AgCdO2 (R-3m)

AgCdO2 was built from NaCdO2 (R-3m) by replacing Na by Ag.

How was it computed?
Structure relaxed by PBEsol in the program Quantum ESPRESSO. Relaxed separately: the machine-learned potential SevenNet-l3i5.

Computing times, on virtual CPUs of a shared server
Method | k-points | One run
PBEsol (Quantum ESPRESSO) | 12×12×12 | 1.9 min on 2 CPUs
LAK (VASP) | 12×12×12 | not given
SevenNet-l3i5 | n/a | under 1 s on 1 CPU
One run is the wall time to compute the 4-atom cell from scratch, at fixed geometry with those k-points, plus any analysis of its bands, orbitals and charges, which differs between methods.

A machine-learned potential finds that this structure, once disturbed, distorts and gains at least 77 meV per atom. The density of states is a broadened average over interpolated bands, and can be 20% or more from the value at the Fermi level itself. The Fermi velocity is from interpolated bands, which at times puts it 10 to 20% too low.

What does the calculation predict?
Property | Method and value
Formation energy (eV/atom) | PBEsol gives −0.464, SevenNet-l3i5 gives −0.438
Volume per atom (Å³) | PBEsol gives 12.61, SevenNet-l3i5 gives 13.54
Density of states at E_F (states/eV per atom) | PBEsol gives 0.76
Mean Fermi velocity (10⁵ m/s) | PBEsol gives 3.7

It has no band gap in PBEsol, and the states at the Fermi level are mainly O p and Ag d.

What is known of its stability?
At 0 K, SevenNet-l3i5 finds it unstable, with imaginary vibration at the zone centre (down to 113i cm⁻¹).

Where are the atoms?
The crystal is trigonal (R-3m). Its primitive cell in fractional coordinates:
a, b, c = 3.297, 3.297, 5.683 Å; α, β, γ = 90°, 106.86°, 120°
O 0.4951 0.2475 0.7426
O 0.5049 0.7525 0.2574
Ag 0 0 0
Cd 0 0.5 0.5